Relaxed structures: CsMgCl3

One point defect at a time was put into CsMgCl3: Mg vacancy; Cl vacancy; Cs interstitial. The perfect cell has 30 atoms. Its lattice was held, and the atoms relaxed.

A neutral Mg vacancy in CsMgCl3 (P63/mmc), 30-atom cell, spin-polarized, relaxed in PBE (Quantum ESPRESSO):
{"group": "R-3", "cell": {"a": 12.908, "c": 18.814}, "sites": [["Cl", "18f", 0.0009, 0.8479, 0.2494], ["Cl", "18f", 0.0011, 0.8397, 0.9101], ["Cl", "18f", 0.002, 0.1535, 0.4162], ["Cs", "18f", 0.0008, 0.6739, 0.0798], ["Mg", "3b", 0, 0, 0.5], ["Mg", "6c", 0, 0, 0.1597], ["Mg", "6c", 0, 0, 0.3319]]}

A neutral Cl vacancy in CsMgCl3 (P63/mmc), 30-atom cell, spin-polarized, relaxed in PBE (Quantum ESPRESSO):
{"group": "C2", "cell": {"a": 14.59, "b": 12.908, "c": 9.74, "beta": 99.36}, "sites": [["Cl", "2a", 0, 0.4298, 0], ["Cl", "4c", 0.0766, 0.659, 0.1525], ["Cl", "4c", 0.0787, 0.0016, 0.6575], ["Cl", "4c", 0.0886, 0.1631, 0.1834], ["Cl", "4c", 0.091, 0.5055, 0.6783], ["Cl", "4c", 0.1658, 0.9321, 0.3344], ["Cl", "4c", 0.1668, 0.7353, 0.8322], ["Cl", "4c", 0.2407, 0.1629, 0.4885], ["Cl", "4c", 0.2438, 0.5067, 0.9842], ["Cs", "2a", 0, 0.9175, 0], ["Cs", "2b", 0, 0.7492, 0.5], ["Cs", "4c", 0.1656, 0.2484, 0.8319], ["Cs", "4c", 0.1726, 0.419, 0.3289], ["Mg", "4c", 0.0803, 0.0835, 0.4195], ["Mg", "4c", 0.0834, 0.5823, 0.9153], ["Mg", "4c", 0.2487, 0.0843, 0.2524]]}

A neutral Cs interstitial in CsMgCl3 (P63/mmc), 30-atom cell, spin-polarized, relaxed in PBE (Quantum ESPRESSO):
31
Lattice="-3.7263 -6.4541 -6.2712 3.7263 -6.4541 6.2712 -7.4525 0 6.2712" pbc="T T T"
Mg -3.589 -6.741 -3.044
Cl -5.531 -5.607 -1.714
Cl -2.161 -5.3 -1.532
Cl -3.597 -8.425 -1.177
Mg -3.835 -6.306 0.007
Cs 0.134 -4.554 1.089
Cl -0.229 -11.607 1.265
Cl -3.857 -4.348 1.525
Cl -5.5 -7.289 1.591
Cl -2.054 -7.26 1.574
Cs -7.438 -4.258 1.628
Cs -4.119 -10.297 1.927
Cl -1.25 -1.839 2.056
Cl -8.942 -7.389 2.156
Mg -3.764 -6.319 3.097
Cs -0.252 -9.165 3.557
Cl 1.748 -4.964 4.052
Cl -8.174 -1.834 4.493
Cl -5.817 -11.937 4.557
Cl -3.693 -8.415 4.636
Cl -5.454 -5.439 4.623
Cl -2.027 -5.49 4.67
Cs -3.453 -2.321 4.654
Cs -7.486 -8.736 4.885
Mg -3.754 -6.479 6.207
Cs 0.575 -6.878 6.322
Mg -6.544 -0.806 6.282
Cl -5.556 -7.492 7.589
Cl -3.695 -4.473 7.624
Cl -2.232 -7.505 7.928
Mg -3.969 -6.299 9.378
